Nd2Cr12AsP6 (Pm)

The starting structure is that of Pr2Fe12P7 (Pm), with Pr replaced by Nd, Fe replaced by Cr, and the P on one of its sites replaced by As.

VASP relaxed the atoms and the lattice in PBE, with PBE PAW potentials (P, Cr_pv, As, Nd_3), a 520 eV cutoff, Gaussian smearing of 0.1 eV and 3×7×3 k-points along the computed cell's own vectors. The spins are collinear and spin–orbit coupling is left out, so no moment has an orbital part. An atom's moment is the part within a sphere round it, so the atoms' moments needn't add up to the cell's. In a test, such moments on V to Ni lay typically 0.2 to 0.4 μB from measured ordered moments. In a test, a search of spin orders like the one below ended with antiparallel spins for three in four known antiferromagnets, and with parallel ones for seven in eight ferromagnets.

Computing times, on virtual CPUs of a shared Intel Xeon server
Method | k-points | Work | Runs | Total CPU time
PBE (VASP) | 3×7×3 | 1 cell of 21 atoms, relaxed | 17 | 35 h
A total includes any relaxation, mostly from another method's geometry, and further runs for band edges, spin states, other properties or references, whose cells and meshes can differ.

The 4f electrons of Nd are frozen in the core, as in Nd³⁺, so no computed moment includes theirs. By Hund's rules the free ion has 3.27 μB, from spin and orbit together, and a crystal's field can lower that. The PBE formation energy is against the pure elements, each relaxed by the same method, and has no fitted corrections. In a test on known compounds, such values lay typically 0.05 eV per atom from measured enthalpies, and over 0.18 in one case of ten. It doesn't show whether the crystal is stable against other compounds.

Property | Method and value
Net spin moment of the 21-atom cell, without the 4f electrons of Nd | PBE gives 0.90 μB
Formation energy | PBE gives −0.478 eV/atom
Volume | PBE gives 14.08 Å³ per atom

In PBE the state given has antiparallel spins that don't cancel, and no gap or one of under 0.1 eV. Its spins started with sizes of 3 μB on Cr. The crystal was first relaxed from a start with parallel spins, and two other patterns of signs were then tried at that geometry. The lower lay 16 meV per atom of Cr below the first state, so it was relaxed in its turn and is the one given. The first had antiparallel spins that don't cancel, with a net moment of 8.02 μB for this cell. An order that wasn't tried may lie lower. The relaxation kept the symmetry of the atoms and their starting spins. Any distortions of under 0.02 Å were then averaged out.

The crystal is monoclinic, Pm (No. 6), with a = 9.555 Å, b = 3.722 Å, c = 9.576 Å, β = 119.7°. These and the sites are of the conventional cell, and the computed one has 21 atoms.

Element | Site | Position | Spin moment in PBE, without the 4f electrons of Nd (μB)
P | 1a | 0.8715, 0, 0.2701 | 0.04
P | 1a | 0.7192, 0, 0.5943 | −0.01
P | 1a | 0.4067, 0, 0.1308 | −0.04
P | 1b | 0.2902, 1/2, 0.4138 | −0.03
P | 1b | 0.5886, 1/2, 0.8751 | 0.03
P | 1a | 0.9968, 0, 0.9999 | 0.00
Cr | 1a | 0.6087, 0, 0.0393 | −1.80
Cr | 1a | 0.9534, 0, 0.5568 | −2.06
Cr | 1a | 0.4307, 0, 0.3934 | 1.61
Cr | 1a | 0.1240, 0, 0.2780 | −1.18
Cr | 1a | 0.7184, 0, 0.8407 | 1.08
Cr | 1a | 0.1613, 0, 0.8892 | −1.46
Cr | 1b | 0.0391, 1/2, 0.4174 | 1.94
Cr | 1b | 0.5736, 1/2, 0.6149 | −1.51
Cr | 1b | 0.3937, 1/2, 0.9653 | 1.58
Cr | 1b | 0.8781, 1/2, 0.0921 | −2.07
Cr | 1b | 0.9020, 1/2, 0.7876 | 2.39
Cr | 1b | 0.2164, 1/2, 0.1272 | 2.37
As | 1b | 0.1249, 1/2, 0.7136 | 0.00
Nd | 1a | 0.3359, 0, 0.6674 | −0.01
Nd | 1b | 0.6670, 1/2, 0.3330 | 0.00